Ca2Au3InGa4 (P-4m2)

The starting structure is a calculated one from the Alexandria database (agm004533093).

Method
We optimised the atoms and lattice with plane-wave r2SCAN in our DFT code, keeping the symmetry. We then ran the hybrid HISS (our DFT code) on the result. For comparison we relaxed it with PBEsol (our DFT code) and the machine-learned potential PET-OMat-S.

Computing times, on virtual CPUs of a shared AMD EPYC server
Method | k-points | One run
r2SCAN (our DFT code) | 7×7×3 | 74 s on 1 CPU
r2SCAN (VASP) | 7×7×3 | not given
PBEsol (our DFT code) | 7×7×3 | 39 s on 1 CPU
TM (VASP) | 7×7×3 | not given
MS2 (GPAW) | 7×7×3 | not given
HSE06 (our DFT code) | 7×7×3 | 75 s on 6 CPUs
HISS (our DFT code) | 7×7×3 | 76 s on 6 CPUs
PET-OMat-S | n/a | under 1 s on 1 CPU
One run is the wall time to compute the 10-atom cell from scratch, at fixed geometry with those k-points, plus any analysis of its bands, orbitals and charges, which differs between methods.

HISS tends to make a metal's bands too wide and its moments too large, so a GGA is often nearer to measurement. HISS is a doubly range-separated hybrid on PBE, with exact exchange only at middle range. The density of states is a broadened average over interpolated bands, and can be 20% or more from the value at the Fermi level itself.

Structure
data_Ca2Au3InGa4
_symmetry_space_group_name_H-M 'P-4m2'
_symmetry_Int_Tables_number 115
_cell_length_a 4.262
_cell_length_b 4.262
_cell_length_c 11.397
_cell_angle_alpha 90
_cell_angle_beta 90
_cell_angle_gamma 90
loop_
_atom_site_label
_atom_site_fract_x
_atom_site_fract_y
_atom_site_fract_z
Ca1 0.5 0 0.2554
Ga1 0.5 0.5 0.5
Ga2 0 0 0.5
Ga3 0 0.5 0.147
In1 0.5 0.5 0
Au1 0 0 0
Au2 0 0.5 0.3664

Stability
At 0 K, PBEsol finds no imaginary vibration at the zone centre.

Properties
Property | r2SCAN | PBEsol | PET-OMat-S | HISS
Formation energy (eV/atom) | −0.567 | −0.538 | −0.512 | n/a
Bulk modulus (GPa) | n/a | 78 | 64 | n/a
Density of states within 0.4 eV of E_F (states/eV per atom) | 0.38 | 0.40 | n/a | 0.32